Relaxed structures: SnSi7

One point defect at a time was put into SnSi7: Si vacancy (site 1 of 7); Si vacancy (site 6 of 7); Sn vacancy. The perfect cell has 32 atoms. Its lattice was held, and the atoms relaxed.

A neutral Si vacancy (site 1 of 7) in SnSi7 (P3m1), 32-atom cell, relaxed in PBEsol (VASP):
{"group": "P3m1", "cell": {"a": 7.827, "c": 13.006}, "sites": [["Si", "1a", 0, 0, 0.2668], ["Si", "1a", 0, 0, 0.4477], ["Si", "1a", 0, 0, 0.8214], ["Si", "1c", "2/3", "1/3", 0.0313], ["Si", "1c", "2/3", "1/3", 0.2137], ["Si", "1c", "2/3", "1/3", 0.7329], ["Si", "3d", 0.0006, 0.5003, 0.2709], ["Si", "3d", 0.0016, 0.5008, 0.7879], ["Si", "3d", 0.002, 0.501, 0.4518], ["Si", "3d", 0.1601, 0.3202, 0.7392], ["Si", "3d", 0.1679, 0.3357, 0.2086], ["Si", "3d", 0.1691, 0.3383, 0.027], ["Si", "3d", 0.5011, 0.0022, 0.9694], ["Sn", "1c", "2/3", "1/3", 0.5343], ["Sn", "3d", 0.1648, 0.3296, 0.5381]]}

A neutral Si vacancy (site 6 of 7) in SnSi7 (P3m1), 32-atom cell, relaxed in PBEsol (VASP):
{"group": "P3m1", "cell": {"a": 7.827, "c": 13.006}, "sites": [["Si", "1a", 0, 0, 0.2897], ["Si", "1a", 0, 0, 0.7983], ["Si", "1a", 0, 0, 0.9806], ["Si", "1c", "2/3", "1/3", 0.0368], ["Si", "1c", "2/3", "1/3", 0.22], ["Si", "1c", "2/3", "1/3", 0.7381], ["Si", "3d", 0.0004, 0.5002, 0.9785], ["Si", "3d", 0.0013, 0.5006, 0.7939], ["Si", "3d", 0.007, 0.5035, 0.4602], ["Si", "3d", 0.1648, 0.3296, 0.2235], ["Si", "3d", 0.1654, 0.3308, 0.7353], ["Si", "3d", 0.1664, 0.3328, 0.0391], ["Si", "3d", 0.5002, 0.0005, 0.2793], ["Sn", "1c", "2/3", "1/3", 0.5379], ["Sn", "3d", 0.1428, 0.2856, 0.5324]]}
